Relaxed structures: Nb23ReAl8

A second Re atom was put on Nb sites at different distances from the first, in Re-doped Nb3Al. All runs used one cell of 32 atoms, in which the atoms and the lattice relaxed.

Nb23ReAl8 (I-4m2), relaxed in r2SCAN:
{"group": "I-4m2", "cell": {"a": 10.29, "c": 10.424}, "sites": [["Al", "8i", 0, 0.2504, 0.3752], ["Al", "8i", 0, 0.2541, 0.8745], ["Nb", "2a", 0, 0, 0], ["Nb", "2b", 0, 0, 0.5], ["Nb", "2c", 0, 0.5, 0.25], ["Nb", "4e", 0, 0, 0.2472], ["Nb", "4f", 0, 0.5, 0.5034], ["Nb", "16j", 0.1215, 0.2514, 0.6272], ["Nb", "16j", 0.1237, 0.251, 0.1241], ["Re", "2d", 0, 0.5, 0.75]]}

Nb23ReAl8 (I-4m2), relaxed in PBEsol:
{"group": "I-4m2", "cell": {"a": 10.227, "c": 10.315}, "sites": [["Al", "8i", 0, 0.2504, 0.3753], ["Al", "8i", 0, 0.2536, 0.8744], ["Nb", "2a", 0, 0, 0], ["Nb", "2b", 0, 0, 0.5], ["Nb", "2c", 0, 0.5, 0.25], ["Nb", "4e", 0, 0, 0.2485], ["Nb", "4f", 0, 0.5, 0.5028], ["Nb", "16j", 0.1225, 0.2516, 0.627], ["Nb", "16j", 0.1244, 0.2507, 0.1243], ["Re", "2d", 0, 0.5, 0.75]]}

Nb11ReAl4 (Immm), close pair, relaxed in r2SCAN:
{"group": "Immm", "cell": {"a": 10.245, "b": 10.258, "c": 10.404}, "sites": [["Al", "4e", 0.242, 0, 0], ["Al", "4f", 0.2494, 0, 0.5], ["Al", "8l", 0, 0.2459, 0.2492], ["Nb", "4i", 0, 0, 0.3716], ["Nb", "4j", 0, 0.5, 0.128], ["Nb", "4j", 0, 0.5, 0.377], ["Nb", "8n", 0.1201, 0.2465, 0], ["Nb", "8n", 0.1245, 0.2486, 0.5], ["Nb", "16o", 0.2479, 0.1227, 0.247], ["Re", "4i", 0, 0, 0.1235]]}

Nb11ReAl4 (Immm), close pair, relaxed in PBEsol:
{"group": "Immm", "cell": {"a": 10.187, "b": 10.197, "c": 10.294}, "sites": [["Al", "4e", 0.2494, 0, 0], ["Al", "4f", 0.2427, 0, 0.5], ["Al", "8l", 0, 0.2462, 0.2509], ["Nb", "4i", 0, 0, 0.1275], ["Nb", "4j", 0, 0.5, 0.1239], ["Nb", "4j", 0, 0.5, 0.3733], ["Nb", "8n", 0.1212, 0.2466, 0.5], ["Nb", "8n", 0.125, 0.2491, 0], ["Nb", "16o", 0.2478, 0.1234, 0.2526], ["Re", "4i", 0, 0, 0.3763]]}

Nb11ReAl4 (P1), middle pair, relaxed in r2SCAN:
32
Lattice="5.1637 5.167 5.1612 -5.1694 5.1492 -5.1376 -5.1446 -5.1435 5.1182" pbc="T T T"
Re -3.869 5.163 -2.565
Nb -5.205 2.624 -1.29
Nb -2.592 6.436 -0.061
Al -10.271 0.009 0.021
Al -5.203 0.005 -0.008
Re -7.748 1.287 -0.009
Nb -2.569 1.284 -0.049
Nb -2.596 3.889 0.018
Nb -5.131 2.515 1.256
Nb 0.083 2.504 1.292
Nb 0.067 7.715 1.327
Al -7.731 -2.52 2.546
Nb -6.479 0.032 2.518
Nb -1.26 0.004 2.545
Al -7.733 2.547 2.523
Al -2.58 -2.579 2.615
Nb -3.866 -0.006 2.598
Al -2.577 2.578 2.569
Nb 1.304 5.141 2.636
Nb -1.306 5.188 2.561
Nb -3.856 5.167 2.65
Nb -0.033 2.625 3.842
Nb -5.189 -2.531 3.858
Nb -5.207 2.648 3.852
Al -5.139 0.017 5.131
Al 0.015 0.017 5.084
Nb -2.563 1.307 5.105
Nb -2.563 -1.304 5.152
Nb -2.589 3.921 5.179
Nb 2.581 3.866 5.213
Nb 0.05 2.558 6.429
Nb -1.264 0.034 7.643

Nb11ReAl4 (P1), middle pair, relaxed in PBEsol:
32
Lattice="5.1275 5.1288 5.1268 -5.1351 5.111 -5.1012 -5.104 -5.1033 5.0775" pbc="T T T"
Al -2.571 2.6 -2.554
Re -3.845 5.125 -2.554
Al -7.692 2.551 -2.514
Nb -5.167 2.602 -1.281
Al -10.202 0.011 0.008
Al -5.163 0.007 -0.009
Re -7.691 1.281 -0.006
Nb -2.549 1.278 -0.042
Nb -2.579 3.856 0.012
Al -5.115 5.127 -0.049
Nb -2.571 6.389 -0.047
Nb -5.097 2.504 1.251
Nb 0.078 2.488 1.282
Nb 0.061 7.663 1.314
Nb -6.428 0.033 2.504
Nb -1.251 0.005 2.53
Al -7.678 2.534 2.509
Nb -1.292 5.148 2.55
Nb -3.837 -0.002 2.568
Al -2.556 2.56 2.551
Nb -3.826 5.131 2.616
Nb 1.288 5.108 2.61
Nb -5.143 -2.516 3.824
Nb -5.164 2.624 3.822
Nb -0.026 2.602 3.817
Nb -2.543 -1.29 5.108
Al -5.1 0.017 5.091
Nb -2.541 1.298 5.076
Nb -2.571 3.889 5.136
Nb 2.561 3.843 5.168
Nb 0.048 2.543 6.384
Nb -1.255 0.033 7.595

Nb11ReAl4 (Cc), far pair, relaxed in r2SCAN:
{"group": "Cc", "cell": {"a": 10.266, "b": 14.582, "c": 8.916, "beta": 125.01}, "sites": [["Al", "4a", 0.0046, 0.0003, 0.9998], ["Al", "4a", 0.2497, 0.2496, 0.4981], ["Al", "4a", 0.2527, 0.2476, 0.0049], ["Al", "4a", 0.4939, 0.0013, 0.4982], ["Nb", "4a", 0.0051, 0.1292, 0.754], ["Nb", "4a", 0.0659, 0.1852, 0.125], ["Nb", "4a", 0.0669, 0.3154, 0.6279], ["Nb", "4a", 0.1779, 0.4375, 0.8712], ["Nb", "4a", 0.1859, 0.0616, 0.3734], ["Nb", "4a", 0.2499, 0.3787, 0.2491], ["Nb", "4a", 0.2513, 0.1204, 0.7521], ["Nb", "4a", 0.3173, 0.4389, 0.6224], ["Nb", "4a", 0.4336, 0.3126, 0.8747], ["Nb", "4a", 0.4344, 0.1862, 0.3734], ["Nb", "4a", 0.4968, 0.1276, 0.7495], ["Re", "4a", 0.3141, 0.0613, 0.1265]]}

Nb11ReAl4 (Cc), far pair, relaxed in PBEsol:
{"group": "Cc", "cell": {"a": 10.198, "b": 14.476, "c": 8.845, "beta": 125.0}, "sites": [["Al", "4a", 0.0038, 0, 0.4999], ["Al", "4a", 0.2497, 0.2493, 0.4979], ["Al", "4a", 0.2524, 0.2477, 0.0044], ["Al", "4a", 0.4948, 0.0008, 0.4985], ["Nb", "4a", 0.0043, 0.129, 0.754], ["Nb", "4a", 0.065, 0.1853, 0.1244], ["Nb", "4a", 0.066, 0.3147, 0.6268], ["Nb", "4a", 0.1792, 0.4373, 0.872], ["Nb", "4a", 0.1867, 0.0613, 0.3739], ["Nb", "4a", 0.2499, 0.3786, 0.2492], ["Nb", "4a", 0.2512, 0.1205, 0.7522], ["Nb", "4a", 0.317, 0.4382, 0.623], ["Nb", "4a", 0.4339, 0.3124, 0.8746], ["Nb", "4a", 0.4352, 0.1861, 0.3736], ["Nb", "4a", 0.4974, 0.1273, 0.7494], ["Re", "4a", 0.3133, 0.0613, 0.1264]]}
